Relaxed structures: CdZn3S4

In CdZn3S4, one Zn atom in 12 (site 1 of 2) was replaced by Ga, In or Sb. All runs used one cell of 32 atoms, in which the atoms and the lattice relaxed.

Ga substituting for Zn (site 1 of 2) in CdZn3S4 (P-4m2), 1 in 12, relaxed in r2SCAN:
32
Lattice="0 7.805 0 -7.7831 0 0 3.8916 3.9025 11.1611" pbc="T T T"
S -5.831 3.902 1.323
S -1.952 3.902 1.323
S -5.791 7.805 1.277
S -1.992 7.805 1.277
Zn 0 3.902 2.633
Zn -3.892 3.902 2.655
Zn -3.892 7.805 2.664
Ga 0 7.805 2.66
S -3.892 1.952 3.962
S 0 2.001 3.99
S 0 5.804 3.99
S -3.892 5.853 3.962
Cd -5.822 1.977 5.604
Cd -1.961 1.977 5.604
Cd -5.822 5.828 5.604
Cd -1.961 5.828 5.604
S -1.96 3.903 7.237
S 1.96 3.903 7.237
S -1.955 7.805 7.18
S 1.955 7.805 7.18
Zn 0 3.902 8.52
Zn -3.892 7.805 8.506
Zn 0 7.805 8.477
Zn -3.892 3.903 8.554
S -3.892 5.867 9.849
S 0 5.87 9.812
S -3.892 9.743 9.849
S 0 9.74 9.812
Zn -1.932 5.878 11.139
Zn 1.932 5.878 11.139
Zn -1.932 9.731 11.139
Zn 1.932 9.731 11.139

Ga substituting for Zn (site 1 of 2) in CdZn3S4 (P-4m2), 1 in 12, relaxed in PBEsol:
32
Lattice="0 7.754 0 -7.7332 0 0 3.8666 3.877 11.0768" pbc="T T T"
S -5.793 3.877 1.315
S -1.94 3.877 1.315
S -5.756 7.754 1.271
S -1.978 7.754 1.271
Zn -3.867 3.877 2.64
Zn 0 3.877 2.613
Ga 0 7.754 2.644
Zn -3.867 7.754 2.654
S -3.867 1.94 3.938
S -3.867 5.814 3.938
S 0 1.987 3.965
S 0 5.767 3.965
Cd -5.784 1.961 5.563
Cd -1.95 1.961 5.563
Cd -5.784 5.793 5.563
Cd -1.95 5.793 5.563
S -1.942 7.754 7.122
S 1.942 7.754 7.122
S -1.947 3.877 7.174
S 1.947 3.877 7.174
Zn 0 3.877 8.449
Zn -3.867 7.754 8.438
Zn 0 7.754 8.41
Zn -3.867 3.877 8.482
S 0 5.83 9.736
S 0 9.679 9.736
S -3.867 5.828 9.771
S -3.867 9.68 9.771
Zn -1.921 5.84 11.054
Zn 1.921 5.84 11.054
Zn -1.921 9.668 11.054
Zn 1.921 9.668 11.054

In substituting for Zn (site 1 of 2) in CdZn3S4 (P-4m2), 1 in 12, relaxed in r2SCAN:
32
Lattice="0 7.8529 0 -7.8188 0 0 3.9094 3.9264 11.2028" pbc="T T T"
S -5.734 7.853 1.188
S -2.085 7.853 1.188
S -5.854 3.926 1.319
S -1.964 3.926 1.319
Zn 0 3.926 2.62
Zn -3.909 3.926 2.663
Zn -3.909 7.853 2.658
In 0 7.853 2.726
S -3.909 1.961 3.964
S -3.909 5.892 3.964
S 0 2.155 4.128
S 0 5.698 4.128
Cd -5.808 2.007 5.655
Cd -2.011 2.007 5.655
Cd -5.808 5.846 5.655
Cd -2.011 5.846 5.655
S -1.98 7.853 7.196
S 1.98 7.853 7.196
S -1.989 3.926 7.298
S 1.989 3.926 7.298
Zn 0 3.926 8.548
Zn -3.909 7.853 8.542
Zn 0 7.853 8.462
Zn -3.909 3.926 8.628
S 0 5.926 9.805
S 0 9.779 9.805
S -3.909 5.914 9.892
S -3.909 9.791 9.892
Zn -1.922 5.933 11.15
Zn 1.922 5.933 11.15
Zn -1.922 9.773 11.15
Zn 1.922 9.773 11.15

In substituting for Zn (site 1 of 2) in CdZn3S4 (P-4m2), 1 in 12, relaxed in PBEsol:
32
Lattice="0 7.7968 0 -7.768 0 0 3.884 3.8984 11.1204" pbc="T T T"
S -5.697 7.797 1.186
S -2.071 7.797 1.186
S -5.814 3.898 1.311
S -1.954 3.898 1.311
Zn -3.884 3.898 2.649
Zn 0 3.898 2.597
Zn -3.884 7.797 2.652
In 0 7.797 2.706
S -3.884 1.949 3.943
S -3.884 5.848 3.943
S 0 2.135 4.098
S 0 5.662 4.098
Cd -5.77 1.99 5.613
Cd -1.998 1.99 5.613
Cd -5.77 5.807 5.613
Cd -1.998 5.807 5.613
S -1.967 7.797 7.139
S 1.967 7.797 7.139
S -1.975 3.898 7.236
S 1.975 3.898 7.236
Zn 0 7.797 8.397
Zn 0 3.898 8.479
Zn -3.884 7.797 8.475
Zn -3.884 3.898 8.557
S 0 5.882 9.733
S 0 9.712 9.733
S -3.884 5.871 9.817
S -3.884 9.722 9.817
Zn -1.911 5.891 11.068
Zn 1.911 5.891 11.068
Zn -1.911 9.703 11.068
Zn 1.911 9.703 11.068

Sb substituting for Zn (site 1 of 2) in CdZn3S4 (P-4m2), 1 in 12, spin-polarized, relaxed in r2SCAN:
32
Lattice="0 7.7868 0 -7.8371 0 0 3.9186 3.8934 11.3357" pbc="T T T"
S -5.57 7.787 1.052
S -2.267 7.787 1.052
S -5.888 3.893 1.395
S -1.949 3.893 1.395
Sb 0 7.787 2.294
Zn -3.919 3.893 2.701
Zn 0 3.893 2.817
Zn -3.919 7.787 2.751
S -3.919 1.949 4.041
S -3.919 5.838 4.041
S 0 2.077 4.283
S 0 5.709 4.283
Cd -5.827 1.997 5.75
Cd -2.01 1.997 5.75
Cd -5.827 5.79 5.75
Cd -2.01 5.79 5.75
S -2.011 7.787 7.299
S 2.011 7.787 7.299
S -2.007 3.893 7.426
S 2.007 3.893 7.426
Zn 0 7.787 8.497
Zn 0 3.893 8.655
Zn -3.919 7.787 8.66
Zn -3.919 3.893 8.76
S 0 5.915 9.889
S 0 9.659 9.889
S -3.919 5.872 10.043
S -3.919 9.702 10.043
Zn -1.903 5.953 11.263
Zn 1.903 5.953 11.263
Zn -1.903 9.621 11.263
Zn 1.903 9.621 11.263

Sb substituting for Zn (site 1 of 2) in CdZn3S4 (P-4m2), 1 in 12, spin-polarized, relaxed in PBEsol:
32
Lattice="0 7.7396 0 -7.8007 0 0 3.9003 3.8698 11.2118" pbc="T T T"
S -5.524 7.74 1.064
S -2.277 7.74 1.064
S -5.856 3.87 1.377
S -1.945 3.87 1.377
Sb 0 7.74 2.302
Zn -3.9 3.87 2.678
Zn 0 3.87 2.743
Zn -3.9 7.74 2.756
S -3.9 1.945 4.016
S -3.9 5.794 4.016
S 0 2.06 4.2
S 0 5.679 4.2
Cd -5.807 1.985 5.682
Cd -1.994 1.985 5.682
Cd -5.807 5.754 5.682
Cd -1.994 5.754 5.682
S -1.997 7.74 7.211
S 1.997 7.74 7.211
S -1.992 3.87 7.335
S 1.992 3.87 7.335
Zn 0 7.74 8.406
Zn 0 3.87 8.56
Zn -3.9 7.74 8.561
Zn -3.9 3.87 8.654
S 0 5.874 9.784
S 0 9.605 9.784
S -3.9 5.832 9.934
S -3.9 9.647 9.934
Zn -1.896 5.904 11.145
Zn 1.896 5.904 11.145
Zn -1.896 9.575 11.145
Zn 1.896 9.575 11.145
